Mg3Hg3S4Se2 (Cm)

Mg3Hg3S4Se2 was modelled from Mg3Cd3S4Se2 (Cm; itself made from CdS by substitution) by replacing Cd by Hg.

How was it computed?
PBEsol: plane-wave DFT (VASP), gave the structure
PBE0@PBE: hybrid DFT (GPAW), at the PBEsol geometry
SevenNet-l3i5: machine-learned potential, relaxed for itself

Computing times, on virtual CPUs of a shared server
Method | k-points | One run
PBEsol (VASP) | 8×8×3 | not given
GLLB-SC (GPAW) | 8×8×3 | 3 min on 6 CPUs
PBE0@PBE (GPAW) | 4×4×2 | 9.8 min on 4 CPUs
SevenNet-l3i5 | n/a | 1 s on 1 CPU
One run is the wall time to compute the 12-atom cell from scratch, at fixed geometry with those k-points, plus any analysis of its bands, orbitals and charges, which differs between methods.

A machine-learned potential finds that this structure, once disturbed, distorts and gains at least 32 meV per atom. Spin-orbit coupling is left out of the properties listed below, though the crystal holds Hg. The formation energy's elemental references include the S8 molecule.

What does the calculation predict?
Method | Band gap (eV) | Formation energy (eV/atom) | Volume per atom (Å³) | Harmonic-mean hole mass (m_e)
PBEsol | 0.40 | −0.699 | 20.89 | 0.48
PBE0@PBE | 1.75 | n/a | n/a | n/a
SevenNet-l3i5 | n/a | −0.652 | 22.73 | n/a

In PBEsol the gap is indirect; the valence edge is mainly Se p and S p. Local-orbital WC in the program SIESTA disagrees on the formation energy, giving −0.937 eV/atom.

What is known of its stability?
At 0 K, SevenNet-l3i5 finds it unstable against strain.

Where are the atoms?
The crystal is monoclinic, Cm (No. 8), with a = 13.237 Å, b = 3.854 Å, c = 10.669 Å, β = 112.9°. Its sites are Mg 2a (0.3363, 0, 0.6540), 2a (0.6609, 0, 0.3546), 2a (0.3245, 0, 0.1733); S 2a (0.9825, 0, 0.7188), 2a (0.6973, 0, 0.6129), 2a (0.2874, 0, 0.3873), 2a (0.6748, 0, 0.0623); Se 2a (0.9905, 0, 0.2662), 2a (0.3622, 0, 0.9373); Hg 2a (0.0137, 0, 0.0007), 2a (0.6705, 0, 0.8279), 2a (0.9995, 0, 0.5047).